Relaxed structures: HfB2

Superlattices of HfB2 and AlB2 were built with (0001) interfaces. Each has n planes of Hf and then n of Al, and n was varied. Each stands free: its atoms and lattice relaxed, so the two kinds of layer share one in-plane lattice. The two pure crystals are given unstrained, in the same structure.

HfAlB4 (P6/mmm), 1 + 1 superlattice, relaxed in r2SCAN:
{"group": "P6/mmm", "cell": {"a": 3.042, "c": 6.893}, "sites": [["Al", "1a", 0, 0, 0], ["B", "4h", "1/3", "2/3", 0.2346], ["Hf", "1b", 0, 0, 0.5]]}

HfAlB4 (P6/mmm), 1 + 1 superlattice, relaxed in PBEsol:
{"group": "P6/mmm", "cell": {"a": 3.038, "c": 6.85}, "sites": [["Al", "1a", 0, 0, 0], ["B", "4h", "1/3", "2/3", 0.2364], ["Hf", "1b", 0, 0, 0.5]]}

HfAlB4 (P6/mmm), 1 + 1 superlattice, relaxed in r2SCAN+SOC:
{"group": "P6/mmm", "cell": {"a": 3.041, "c": 6.889}, "sites": [["Al", "1a", 0, 0, 0], ["B", "4h", "1/3", "2/3", 0.2348], ["Hf", "1b", 0, 0, 0.5]]}

HfAlB4 (P6/mmm), 2 + 2 superlattice, relaxed in r2SCAN:
{"group": "P6/mmm", "cell": {"a": 3.057, "c": 13.665}, "sites": [["Al", "2e", 0, 0, 0.1207], ["B", "2c", "1/3", "2/3", 0], ["B", "2d", "1/3", "2/3", 0.5], ["B", "4h", "1/3", "2/3", 0.2377], ["Hf", "2e", 0, 0, 0.3725]]}

HfAlB4 (P6/mmm), 2 + 2 superlattice, relaxed in PBEsol:
{"group": "P6/mmm", "cell": {"a": 3.054, "c": 13.583}, "sites": [["Al", "2e", 0, 0, 0.1213], ["B", "2c", "1/3", "2/3", 0], ["B", "2d", "1/3", "2/3", 0.5], ["B", "4h", "1/3", "2/3", 0.2392], ["Hf", "2e", 0, 0, 0.3728]]}

HfAlB4 (P6/mmm), 2 + 2 superlattice, relaxed in r2SCAN+SOC:
{"group": "P6/mmm", "cell": {"a": 3.056, "c": 13.652}, "sites": [["Al", "2e", 0, 0, 0.1208], ["B", "2c", "1/3", "2/3", 0], ["B", "2d", "1/3", "2/3", 0.5], ["B", "4h", "1/3", "2/3", 0.2379], ["Hf", "2e", 0, 0, 0.3726]]}
